Relaxed structures: AuPb4

Shear strain was applied to AuPb4 between [100] and [001]. The strain is the decrease of the right angle between them, in hundredths of a radian. Only the atoms relaxed in the strained cells.

AuPb4 (Ccce), +1.8% shear strain between [100] and [001], relaxed in PBEsol (VASP):
{"group": "C2/c", "cell": {"a": 6.902, "b": 12.075, "c": 6.775, "beta": 91.03}, "sites": [["Au", "4e", 0, 0.2493, 0.75], ["Pb", "8f", 0.1648, 0.1232, 0.0813], ["Pb", "8f", 0.165, 0.3755, 0.421]]}

AuPb4 (Ccce), +3.6% shear strain between [100] and [001], relaxed in PBEsol (VASP):
{"group": "C2/c", "cell": {"a": 6.903, "b": 12.075, "c": 6.776, "beta": 92.06}, "sites": [["Au", "4e", 0, 0.2489, 0.75], ["Pb", "8f", 0.1645, 0.1225, 0.082], ["Pb", "8f", 0.1652, 0.375, 0.4224]]}

AuPb4 (Ccce), +5.4% shear strain between [100] and [001], relaxed in PBEsol (VASP):
{"group": "C2/c", "cell": {"a": 6.904, "b": 12.075, "c": 6.777, "beta": 93.09}, "sites": [["Au", "4e", 0, 0.2488, 0.75], ["Pb", "8f", 0.1639, 0.1217, 0.0825], ["Pb", "8f", 0.1654, 0.3746, 0.4239]]}
